Crystal record: Bi2TeO6 (R-3)

Bi2TeO6 was derived from La2TeO6 (R-3) by replacing La by Bi.

How was it computed?
PBEsol: plane-wave DFT (VASP), gave the structure
HSE06@PBE: hybrid DFT (GPAW), at the PBEsol geometry
MACE-MPA-0: machine-learned potential, relaxed for itself
r2SCAN: meta-GGA DFT (VASP), at the PBEsol geometry

Computing times, on virtual CPUs of a shared server
Method | k-points | One run
PBEsol (VASP) | 5×5×5 | not given
r2SCAN (VASP) | 5×5×5 | not given
HSE06@PBE (GPAW) | 3×3×3 | 3 min on 2 CPUs
MACE-MPA-0 | n/a | under 1 s on 1 CPU
One run is the wall time to compute the 9-atom cell from scratch, at fixed geometry with those k-points, plus any analysis of its bands, orbitals and charges, which differs between methods.

The HSE06@PBE k-mesh misses a band edge, which was reached by a step of 0.54 eV along the PBEsol bands. Spin-orbit coupling is left out of the properties listed below, though the crystal holds Bi and Te.

Where are the atoms?
{"space_group": "R-3 (No. 148, hexagonal axes)", "abc_angstrom": [5.988, 5.988, 13.464], "angles": [90, 90, 120], "sites": [["O", "18f", 0.0271, 0.2661, 0.0898], ["Te", "3a", 0, 0, 0], ["Bi", "6c", 0, 0, 0.2271]]}

Bi has 6 O at 2.39 to 2.40 Å; Te has 6 O at 1.94 Å.

What does the calculation predict?
Property | Method and value
Band gap (eV) | PBEsol gives 2.66, HSE06@PBE gives 4.05, r2SCAN gives 3.14
Formation energy (eV/atom) | PBEsol gives −1.189, MACE-MPA-0 gives −1.286
Volume per atom (Å³) | PBEsol gives 15.49, MACE-MPA-0 gives 16.43
Bulk modulus (GPa) | MACE-MPA-0 gives 24
Harmonic-mean electron mass (m_e) | PBEsol gives 0.618

In PBEsol the valence edge is mainly O p; the conduction edge is mainly Bi p and O p.

What is known of its stability?
At 0 K, MACE-MPA-0 finds no imaginary vibration in a supercell of 72 atoms.